Tetragonal La2Pt2Au from first principles

The starting structure is a calculated one from the Alexandria database (agm002986758).

r2SCAN: meta-GGA DFT (our DFT code), gave the structure
PBEsol: plane-wave DFT (our DFT code), relaxed for itself
PET-OMAD-S: machine-learned potential, relaxed for itself

Computing times, on virtual CPUs of a shared AMD EPYC server
Method | k-points | One run
r2SCAN (our DFT code) | 4×4×8 | 69 s on 1 CPU
r2SCAN (VASP) | 4×4×8 | not given
PBEsol (our DFT code) | 4×4×8 | 52 s on 1 CPU
r2SCAN+D3(BJ)-ATM (our DFT code) | 4×4×8 | 58 s on 2 CPUs
HSE06 (our DFT code) | 4×4×8 | 81 s on 6 CPUs
PET-OMAD-S | n/a | under 1 s on 1 CPU
One run is the wall time to compute the 10-atom cell from scratch, at fixed geometry with those k-points, plus any analysis of its bands, orbitals and charges, which differs between methods.

The density of states is a broadened average over interpolated bands, and can be 20% or more from the value at the Fermi level itself.

data_La2Pt2Au
_symmetry_space_group_name_H-M 'P4/mbm'
_symmetry_Int_Tables_number 127
_cell_length_a 7.83
_cell_length_b 7.83
_cell_length_c 3.904
_cell_angle_alpha 90
_cell_angle_beta 90
_cell_angle_gamma 90
loop_
_atom_site_label
_atom_site_fract_x
_atom_site_fract_y
_atom_site_fract_z
La1 0.3258 0.1742 0
Pt1 0.1295 0.3705 0.5
Au1 0 0 0.5

Formation energy (eV/atom): r2SCAN gives −1.138, PBEsol gives −0.984, PET-OMAD-S gives −1.010
Volume per atom (Å³): r2SCAN gives 23.94, PBEsol gives 23.00, PET-OMAD-S gives 23.26
Bulk modulus (GPa): PBEsol gives 100, PET-OMAD-S gives 88
Density of states at E_F (states/eV per atom): r2SCAN gives 0.51, PBEsol gives 0.51
Shear modulus (GPa): PBEsol gives 27, PET-OMAD-S gives 24
Debye temperature from elasticity (K): PBEsol gives 172, PET-OMAD-S gives 165

It has no band gap in r2SCAN. It has none in HSE06 either. With 6×6×11 k-points in place of 4×4×8, r2SCAN gives a density of states at E_F of 0.58 states/eV per atom.

At 0 K, PET-OMAD-S finds no imaginary vibration in a supercell of 20 atoms.